Computed properties of Ru2SnSi (P-6m2)

This crystal was built from Fe2SnGe (P-6m2; itself made from CoSn by substitution) by replacing Ge by Si, then replacing Fe by Ru.

How was it computed?
PBEsol: plane-wave DFT (Quantum ESPRESSO), gave the structure
PET-OMat-S: machine-learned potential, relaxed for itself

Computing times, on virtual CPUs of a shared server
Method | k-points | One run
PBEsol (Quantum ESPRESSO) | 8×8×4 | 3.6 min on 8 CPUs
revTPSS (VASP) | 8×8×4 | not given
PET-OMat-S | n/a | under 1 s on 1 CPU
One run is the wall time to compute the 12-atom cell from scratch, at fixed geometry with those k-points, plus any analysis of its bands, orbitals and charges, which differs between methods.

A machine-learned potential finds that this structure, once disturbed, distorts and gains at least 70 meV per atom. The density of states is a broadened average over interpolated bands, and can be 20% or more from the value at the Fermi level itself.

What does the calculation predict?
Property | Method and value
Formation energy (eV/atom) | PBEsol gives 0.004, PET-OMat-S gives −0.010
Volume per atom (Å³) | PBEsol gives 17.34, PET-OMat-S gives 17.88
Density of states within 0.4 eV of E_F (states/eV per atom) | PBEsol gives 1.12

It has no band gap in PBEsol, and the states at the Fermi level are mainly Ru d.

What is known of its stability?
At 0 K, PET-OMat-S finds it unstable, with imaginary vibration at the zone centre (down to 159i cm⁻¹).

Where are the atoms?
The crystal is hexagonal (P-6m2). Its primitive cell in extended XYZ format, in Å:
12
Lattice="5.4468 0 0 -2.7234 4.7171 0 0 0 8.1" pbc="T T T"
Ru -1.308 2.39 0
Ru 1.308 2.39 0
Ru 0 4.655 0
Ru -1.307 2.39 4.05
Ru 1.307 2.39 4.05
Ru 0 4.654 4.05
Si 0 3.145 2.025
Si 0 0 0
Si 0 3.145 6.075
Sn 2.723 1.572 2.026
Sn 2.723 1.572 6.074
Sn 0 0 4.05